Relaxed structures: Ti2SeS

In Ti2SeS, every Ti atom was replaced by Fe, Ge or Sn. Each began in the structure of Ti2SeS, and the atoms and the lattice relaxed within its symmetry.

Ti2SeS (Pmc21), relaxed in PBEsol (GPAW):
{"group": "Pmc2_1", "cell": {"a": 3.338, "b": 6.022, "c": 6.292}, "sites": [["S", "2b", 0.5, 0.1678, 0.2255], ["Se", "2a", 0, 0.3274, 0.7822], ["Ti", "2a", 0, 0.0468, 0.491], ["Ti", "2b", 0.5, 0.4468, 0.5013]]}

Ge2SeS (Pmc21), relaxed in PBEsol (GPAW):
{"group": "Pmc2_1", "cell": {"a": 3.725, "b": 5.712, "c": 7.77}, "sites": [["Ge", "2a", 0, 0.0292, 0.5072], ["Ge", "2b", 0.5, 0.4833, 0.5085], ["S", "2b", 0.5, 0.1479, 0.1713], ["Se", "2a", 0, 0.353, 0.8131]]}

Sn2SeS (Pmc21), relaxed in PBEsol (GPAW):
{"group": "Pmc2_1", "cell": {"a": 4.041, "b": 6.117, "c": 7.937}, "sites": [["S", "2b", 0.5, 0.1323, 0.1691], ["Se", "2a", 0, 0.3696, 0.8156], ["Sn", "2a", 0, 0.0321, 0.4784], ["Sn", "2b", 0.5, 0.4748, 0.5369]]}
